Relaxed structures: SrS3

Films of SrS3 with (100) faces were cut to different thicknesses. Each has the bulk's composition, and bare surfaces. The in-plane lattice was held at the bulk's, and all atoms relaxed.

SrS3 (Aea2), relaxed in MS-B86bl (VASP):
{"group": "Aea2", "cell": {"a": 7.157, "b": 8.134, "c": 7.372}, "sites": [["S", "4a", 0, 0, 0.469], ["S", "8b", 0.1415, 0.1611, 0.6394], ["Sr", "4a", 0, 0, 0.0002]]}

SrS3 (Aea2), relaxed in optB88-vdW (CP2K):
{"group": "Aea2", "cell": {"a": 6.916, "b": 8.06, "c": 7.199}, "sites": [["S", "4a", 0, 0, 0.4641], ["S", "8b", 0.1438, 0.1686, 0.6433], ["Sr", "4a", 0, 0, 0.9974]]}

The (100) surface of SrS3 (Aea2), 6.7 Å film, relaxed in HSE06 (our DFT code):
8
Lattice="5.4131 0.0565 0 -0.664 5.3725 0 0 0 18.269" pbc="T T F"
S 3.609 0.143 6.502
S 0.087 0.229 7.317
Sr 2.493 2.679 7.617
S -0.243 3.746 8.19
S 2.795 1.088 10.079
Sr -0.546 5.337 10.652
S 2.462 2.944 10.952
S 0.571 2.801 11.767

The (100) surface of SrS3 (Aea2), 6.7 Å film, relaxed in PBEsol (our DFT code):
8
Lattice="5.3523 -0.0001 0 -0.712 5.3047 0 0 0 18.269" pbc="T T F"
S 3.555 0.117 6.573
S 0.104 0.249 7.39
Sr 2.419 2.615 7.656
S -0.268 3.66 8.217
S 2.764 1.008 10.052
Sr -0.613 5.268 10.613
S 2.424 2.901 10.879
S 0.523 2.769 11.696

The (100) surface of SrS3 (Aea2), 6.7 Å film, relaxed in r2SCAN (our DFT code):
8
Lattice="5.4164 0.0205 0 -0.7001 5.371 0 0 0 18.269" pbc="T T F"
S 3.615 0.128 6.52
S 0.091 0.241 7.353
Sr 2.462 2.653 7.625
S -0.263 3.728 8.189
S 2.796 1.053 10.08
Sr -0.597 5.328 10.644
S 2.449 2.937 10.916
S 0.557 2.803 11.749

The (100) surface of SrS3 (Aea2), 6.7 Å film, relaxed in MS-B86bl (VASP):
8
Lattice="5.4875 0.0976 0 -0.6331 5.4517 0 0 0 18.269" pbc="T T F"
S 3.643 0.159 6.424
S 0.085 0.201 7.18
Sr 2.572 2.748 7.581
S -0.222 3.84 8.173
S 2.839 1.163 10.096
Sr -0.488 5.425 10.688
S 2.512 2.976 11.089
S 0.582 2.836 11.845

The (100) surface of SrS3 (Aea2), 6.7 Å film, relaxed in optB88-vdW (CP2K):
8
Lattice="5.4034 0.056 0 -0.6632 5.3628 0 0 0 18.269" pbc="T T F"
S 3.588 0.152 6.466
S 0.113 0.236 7.319
Sr 2.479 2.693 7.575
S -0.245 3.704 8.259
S 2.788 1.05 10.01
Sr -0.554 5.346 10.694
S 2.483 2.945 10.95
S 0.555 2.805 11.803

The (100) surface of SrS3 (Aea2), 10.1 Å film, relaxed in HSE06 (our DFT code):
12
Lattice="5.4131 0.0565 0 -0.664 5.3725 0 0 0 21.6403" pbc="T T F"
S 3.628 0.17 6.406
S 0.052 0.271 7.338
Sr 2.451 2.718 7.473
S -0.293 3.795 8.235
S 2.701 1.048 9.883
S 2.519 2.88 10.82
Sr 4.735 5.413 10.82
S 0.679 2.816 11.757
S 3.8 0.214 13.406
Sr 2.368 2.791 14.167
S 0.262 0.087 14.302
S -0.314 3.618 15.235

The (100) surface of SrS3 (Aea2), 10.1 Å film, relaxed in PBEsol (our DFT code):
12
Lattice="5.3523 -0.0001 0 -0.712 5.3047 0 0 0 21.6403" pbc="T T F"
S 3.621 0.147 6.543
S 0.086 0.294 7.531
Sr 2.406 2.651 7.568
S -0.288 3.687 8.32
S 2.653 0.948 9.9
S 2.452 2.803 10.82
Sr 4.608 5.268 10.82
S 0.587 2.755 11.74
S 3.693 0.205 13.32
S 0.28 0.124 14.109
Sr 2.307 2.738 14.072
S -0.336 3.609 15.097

The (100) surface of SrS3 (Aea2), 10.1 Å film, relaxed in r2SCAN (our DFT code):
12
Lattice="5.4164 0.0205 0 -0.7001 5.371 0 0 0 21.6403" pbc="T T F"
S 3.663 0.155 6.442
S 0.065 0.284 7.426
Sr 2.438 2.689 7.495
S -0.295 3.764 8.251
S 2.691 1.004 9.892
S 2.494 2.851 10.82
Sr 4.688 5.359 10.82
S 0.638 2.801 11.748
S 3.77 0.208 13.389
Sr 2.341 2.774 14.145
S 0.273 0.102 14.215
S -0.334 3.651 15.198

The (100) surface of SrS3 (Aea2), 10.1 Å film, relaxed in MS-B86bl (VASP):
12
Lattice="5.4875 0.0976 0 -0.6331 5.4517 0 0 0 21.6403" pbc="T T F"
S 3.577 0.153 6.204
S 0.076 0.102 6.816
Sr 2.48 2.789 7.353
S -0.325 3.96 8.164
S 2.8 1.167 9.851
Sr 0.046 0.053 10.82
S 2.624 3 10.82
S 0.785 2.931 11.79
S 3.968 0.205 13.476
Sr 2.435 2.829 14.287
S 0.091 0.089 14.824
S -0.325 3.565 15.436

The (100) surface of SrS3 (Aea2), 10.1 Å film, relaxed in optB88-vdW (CP2K):
12
Lattice="5.4034 0.056 0 -0.6632 5.3628 0 0 0 21.6403" pbc="T T F"
S 3.632 0.17 6.397
S 0.093 0.264 7.381
Sr 2.456 2.716 7.458
S -0.273 3.717 8.292
S 2.705 1.012 9.852
S 2.528 2.89 10.82
Sr 4.738 5.417 10.82
S 0.643 2.816 11.789
S 3.72 0.224 13.348
Sr 2.365 2.796 14.182
S 0.249 0.127 14.259
S -0.314 3.623 15.243

The (100) surface of SrS3 (Aea2), 13.5 Å film, relaxed in HSE06 (our DFT code):
16
Lattice="5.4131 0.0565 0 -0.664 5.3725 0 0 0 25.0115" pbc="T T F"
S 3.656 0.16 6.353
S 0.072 0.26 7.303
Sr 2.479 2.708 7.414
S -0.262 3.768 8.164
S 2.698 1.058 9.826
Sr 4.743 5.4 10.722
S 2.55 2.86 10.828
S 0.705 2.809 11.757
S 3.743 0.151 13.255
S 0.175 0.145 14.183
Sr 2.368 2.685 14.289
S -0.34 3.716 15.186
S 2.776 1.11 16.848
Sr -0.56 5.366 17.598
S 2.447 2.975 17.709
S 0.618 2.818 18.658

The (100) surface of SrS3 (Aea2), 13.5 Å film, relaxed in PBEsol (our DFT code):
16
Lattice="5.3523 -0.0001 0 -0.712 5.3047 0 0 0 25.0115" pbc="T T F"
S 3.636 0.153 6.549
S 0.105 0.299 7.529
Sr 2.433 2.659 7.573
S -0.26 3.688 8.306
S 2.65 0.97 9.904
Sr 4.611 5.27 10.783
S 2.485 2.789 10.903
S 0.6 2.759 11.782
S 3.632 0.107 13.229
S 0.165 0.136 14.109
Sr 2.291 2.617 14.228
S -0.382 3.622 15.108
S 2.772 1.036 16.706
Sr 0.112 0.007 17.439
S 2.425 2.952 17.483
S 0.604 2.806 18.463

The (100) surface of SrS3 (Aea2), 13.5 Å film, relaxed in r2SCAN (our DFT code):
16
Lattice="5.4164 0.0205 0 -0.7001 5.371 0 0 0 25.0115" pbc="T T F"
S 3.679 0.152 6.404
S 0.082 0.279 7.386
Sr 2.46 2.689 7.454
S -0.27 3.752 8.197
S 2.69 1.021 9.851
Sr 4.697 5.357 10.739
S 2.526 2.839 10.842
S 0.663 2.804 11.757
S 3.721 0.129 13.254
S 0.168 0.143 14.169
Sr 2.339 2.661 14.272
S -0.368 3.696 15.161
S 2.788 1.077 16.815
S 2.44 2.974 17.626
Sr -0.599 5.364 17.557
S 0.62 2.827 18.607

The (100) surface of SrS3 (Aea2), 13.5 Å film, relaxed in MS-B86bl (VASP):
16
Lattice="5.4875 0.0976 0 -0.6331 5.4517 0 0 0 25.0115" pbc="T T F"
S 3.598 0.132 6.094
S 0.098 0.078 6.705
Sr 2.495 2.767 7.232
S -0.307 3.932 8.049
S 2.796 1.164 9.731
Sr 0.05 0.004 10.708
S 2.642 2.945 10.795
S 0.784 2.873 11.725
S 3.844 0.196 13.286
S 0.214 0.17 14.217
Sr 2.477 2.779 14.304
S -0.264 3.841 15.281
S 2.753 1.255 16.963
Sr -0.565 5.444 17.78
S 2.525 2.852 18.307
S 0.537 2.809 18.918

The (100) surface of SrS3 (Aea2), 13.5 Å film, relaxed in optB88-vdW (CP2K):
16
Lattice="5.4034 0.056 0 -0.6632 5.3628 0 0 0 25.0115" pbc="T T F"
S 3.645 0.169 6.361
S 0.108 0.261 7.341
Sr 2.476 2.716 7.414
S -0.251 3.706 8.237
S 2.699 1.036 9.811
Sr 4.738 5.412 10.741
S 2.549 2.875 10.858
S 0.644 2.813 11.784
S 3.677 0.16 13.227
S 0.179 0.165 14.154
Sr 2.368 2.702 14.271
S -0.334 3.689 15.201
S 2.783 1.053 16.774
Sr 0.106 0.007 17.598
S 2.479 2.97 17.671
S 0.612 2.823 18.65

The (100) surface of SrS3 (Aea2), 16.9 Å film, relaxed in HSE06 (our DFT code):
20
Lattice="5.4131 0.0565 0 -0.664 5.3725 0 0 0 28.3828" pbc="T T F"
S 3.644 0.177 6.291
S 0.06 0.278 7.24
Sr 2.468 2.725 7.351
S -0.273 3.786 8.098
S 2.681 1.078 9.767
Sr 4.727 5.42 10.657
S 2.531 2.875 10.779
S 0.675 2.829 11.687
S 3.757 0.149 13.193
S 0.152 0.174 14.191
Sr 2.355 2.693 14.191
S -0.352 3.743 15.19
S 2.715 1.045 16.696
S 2.513 2.891 17.604
Sr 4.743 5.406 17.726
S 0.712 2.801 18.615
S 3.789 0.233 20.285
Sr 2.372 2.809 21.032
S 0.268 0.096 21.143
S -0.309 3.635 22.092

The (100) surface of SrS3 (Aea2), 16.9 Å film, relaxed in PBEsol (our DFT code):
20
Lattice="5.3523 -0.0001 0 -0.712 5.3047 0 0 0 28.3828" pbc="T T F"
S 3.633 0.18 6.543
S 0.1 0.329 7.526
Sr 2.432 2.685 7.569
S -0.261 3.717 8.299
S 2.638 0.991 9.901
Sr 4.601 5.296 10.777
S 2.476 2.806 10.911
S 0.58 2.785 11.77
S 3.644 0.092 13.229
S 0.134 0.154 14.191
Sr 2.28 2.607 14.191
S -0.394 3.623 15.154
S 2.683 0.945 16.613
S 2.451 2.827 17.472
Sr 4.637 5.265 17.606
S 0.631 2.746 18.482
S 3.718 0.235 20.083
Sr 2.337 2.767 20.814
S 0.313 0.143 20.857
S -0.305 3.625 21.84

The (100) surface of SrS3 (Aea2), 16.9 Å film, relaxed in r2SCAN (our DFT code):
20
Lattice="5.4164 0.0205 0 -0.7001 5.371 0 0 0 28.3828" pbc="T T F"
S 3.666 0.169 6.36
S 0.072 0.296 7.337
Sr 2.45 2.706 7.41
S -0.28 3.77 8.148
S 2.678 1.04 9.809
Sr 4.686 5.378 10.691
S 2.512 2.855 10.807
S 0.639 2.825 11.705
S 3.737 0.127 13.209
S 0.149 0.171 14.191
Sr 2.333 2.668 14.191
S -0.372 3.72 15.174
S 2.715 1.009 16.677
S 2.496 2.869 17.575
Sr 4.707 5.36 17.692
S 0.674 2.793 18.574
S 3.774 0.224 20.235
S 0.284 0.111 21.046
Sr 2.356 2.788 20.973
S -0.32 3.656 22.023

The (100) surface of SrS3 (Aea2), 16.9 Å film, relaxed in MS-B86bl (VASP):
20
Lattice="5.4875 0.0976 0 -0.6331 5.4517 0 0 0 28.3828" pbc="T T F"
S 3.562 0.152 5.987
S 0.061 0.102 6.601
Sr 2.465 2.787 7.124
S -0.339 3.949 7.935
S 2.766 1.183 9.624
Sr 0.023 0.027 10.591
S 2.615 2.964 10.689
S 0.755 2.897 11.616
S 3.844 0.198 13.169
S 0.164 0.188 14.191
Sr 2.435 2.784 14.191
S -0.315 3.837 15.214
S 2.771 1.133 16.766
S 2.59 2.986 17.694
Sr 0.023 0.027 17.792
S 0.805 2.899 18.759
S 3.959 0.189 20.448
Sr 2.434 2.814 21.258
S 0.093 0.074 21.782
S -0.323 3.551 22.396

The (100) surface of SrS3 (Aea2), 16.9 Å film, relaxed in optB88-vdW (CP2K):
20
Lattice="5.4034 0.056 0 -0.6632 5.3628 0 0 0 28.3828" pbc="T T F"
S 3.632 0.188 6.316
S 0.097 0.28 7.293
Sr 2.466 2.734 7.37
S -0.261 3.725 8.189
S 2.688 1.052 9.768
Sr 5.392 0.07 10.692
S 2.535 2.891 10.818
S 0.622 2.834 11.732
S 3.698 0.152 13.184
S 0.158 0.18 14.191
Sr 2.361 2.699 14.191
S -0.341 3.686 15.199
S 2.726 0.993 16.65
S 2.528 2.897 17.565
Sr -0.647 5.354 17.691
S 0.685 2.804 18.615
S 3.727 0.237 20.194
Sr 2.382 2.808 21.012
S 0.264 0.133 21.09
S -0.297 3.625 22.067
